CaPbSn2Te4 (Imma)

This crystal was modelled from CaPbSn2Te4 (P2/m) by rearranging the Sn and Pb atoms into a pattern of space group Imma.

The geometry is from HSE06 (VASP, 450 eV cutoff) under symmetry constraints. Single-point runs followed with mBEEF (VASP). Values from r2SCAN (VASP) and the machine-learned potential PET-OMAD-S follow a separate relaxation.

Computing times, on virtual CPUs of a shared Intel Xeon server
Method | k-points | One run
HSE06 (VASP) | 2×2×2 | not given
r2SCAN (VASP) | 4×4×4 | not given
GLLB-SC (GPAW) | 4×4×4 | 5.2 min on 2 CPUs
mBEEF (VASP) | 4×4×4 | not given
HSE03 (VASP) | 2×2×2 | not given
PET-OMAD-S | n/a | under 1 s on 1 CPU
One run is the wall time to compute the 16-atom cell from scratch, at fixed geometry with those k-points, plus any analysis of its bands, orbitals and charges, which differs between methods. Semilocal runs correct the energies, forces and stresses of HSE06 (VASP) for a coarse k-mesh, and a single run's time leaves them out.

Spin-orbit coupling is left out of the properties listed below, though the crystal holds Pb and Te. mBEEF is a meta-GGA that was fitted to molecules, solids and adsorption together. mBEEF typically makes a semiconductor's gap 0.5 eV too narrow. The HSE06 k-mesh is coarse, which can put its gap about 0.05 eV off.

The crystal is orthorhombic, Imma (No. 74), with a = 9.070 Å, b = 12.849 Å, c = 9.095 Å. Its sites are Ca 4d (1/4, 1/4, 3/4); Sn 4b (0, 0, 1/2), 4c (1/4, 1/4, 1/4); Pb 4a (0, 0, 0); Te 8g (1/4, 0.0003, 3/4), 4e (0, 1/4, 0.500), 4e (0, 3/4, 0.000). Ca has 6 Te at 3.21 Å; Sn has 6 Te at 3.21 to 3.22 Å.

Property | Method and value
Band gap (eV) | HSE06 gives 0.55, r2SCAN gives 0.41, mBEEF gives 0.27
Formation energy (eV/atom) | HSE06 gives −0.687, r2SCAN gives −0.712, PET-OMAD-S gives −0.624
Volume per atom (Å³) | HSE06 gives 33.12, r2SCAN gives 33.39, PET-OMAD-S gives 32.11
Bulk modulus (GPa) | PET-OMAD-S gives 41
Harmonic-mean electron mass (m_e) | r2SCAN gives 0.096
Harmonic-mean hole mass (m_e) | r2SCAN gives 0.05

In HSE06 the gap is direct in this ordered cell; the valence edge is mainly Te p and Sn s; the conduction edge is mainly Sn p and Te s.

At 0 K, PET-OMAD-S finds no imaginary vibration at the zone centre. In HSE06 another ordering, of space group Cmmm, lies 10 meV/atom lower.